Monoclinic Pb6Zn4Se2TeS7 from first principles

This crystal was modelled from Cd3Zn2SeTe4 (R3m; itself made from CdTe by substitution) by replacing 87.5% of the Te by S in an ordered pattern, then replacing Cd by Pb.

Structure relaxed by r2SCAN in the program VASP. Also run on that structure: the hybrid HSE06 (VASP).

Computing times, on virtual CPUs of a shared Intel Xeon server
Method | k-points | One run
r2SCAN (VASP) | 6×3×1 | not given
r2SCAN (GPAW) | 6×3×1 | 31 min on 8 CPUs
GLLB-SC (GPAW) | 6×3×1 | 5.8 min on 2 CPUs
B3LYP (VASP) | 3×2×1 | not given
HSE06 (VASP) | 3×2×1 | not given
One run is the wall time to compute the 20-atom cell from scratch, at fixed geometry with those k-points, plus any analysis of its bands, orbitals and charges, which differs between methods.

An atom moved by 1.1 Å as the cell relaxed, so its bonds may not be those that it was built with. The cell's proportions changed by 50% as it relaxed. Spin-orbit coupling is left out of the properties listed below, though the crystal holds Pb and Te. The formation energy's elemental references include the S8 molecule.

The crystal is monoclinic (Pm). Its primitive cell in POSCAR format:
Pb6Zn4Se2TeS7
1.0
-2.0262 -3.5095 0
-5.9335 3.4257 -1.3808
-0.8785 0.5072 -18.8512
Zn Se Pb S Te
4 2 6 7 1
Direct
0.5 0.9405 0.1966
0 0.4484 0.194
0.5 0.2071 0.8031
0 0.7128 0.7881
0 0.887 0.5352
0.5 0.3845 0.5349
0 0.9166 0.0186
0.5 0.3689 0.0284
0 0.6386 0.405
0.5 0.1424 0.4019
0 0.1598 0.6269
0.5 0.6579 0.6241
0 0.1337 0.1616
0.5 0.6397 0.1534
0.5 0.8568 0.3249
0 0.3636 0.3228
0 0.3961 0.7595
0.5 0.9074 0.7561
0.5 0.1208 0.9324
0 0.6175 0.9324

Property | Method and value
Band gap (eV) | r2SCAN gives 1.11, HSE06 gives 1.36
Formation energy (eV/atom) | r2SCAN gives −0.655
Volume per atom (Å³) | r2SCAN gives 25.89
Harmonic-mean hole mass (m_e) | r2SCAN gives 0.66

In r2SCAN the gap is nearly direct; the valence edge is mainly S p and Pb s. The hybrid B3LYP in the program VASP disagrees on the band gap, giving 1.81 eV. PBEsol in the program VASP disagrees on the band gap, giving 0.67 eV.

At 0 K, the machine-learned potential PET-OMat-S finds no imaginary vibration in a supercell of 40 atoms.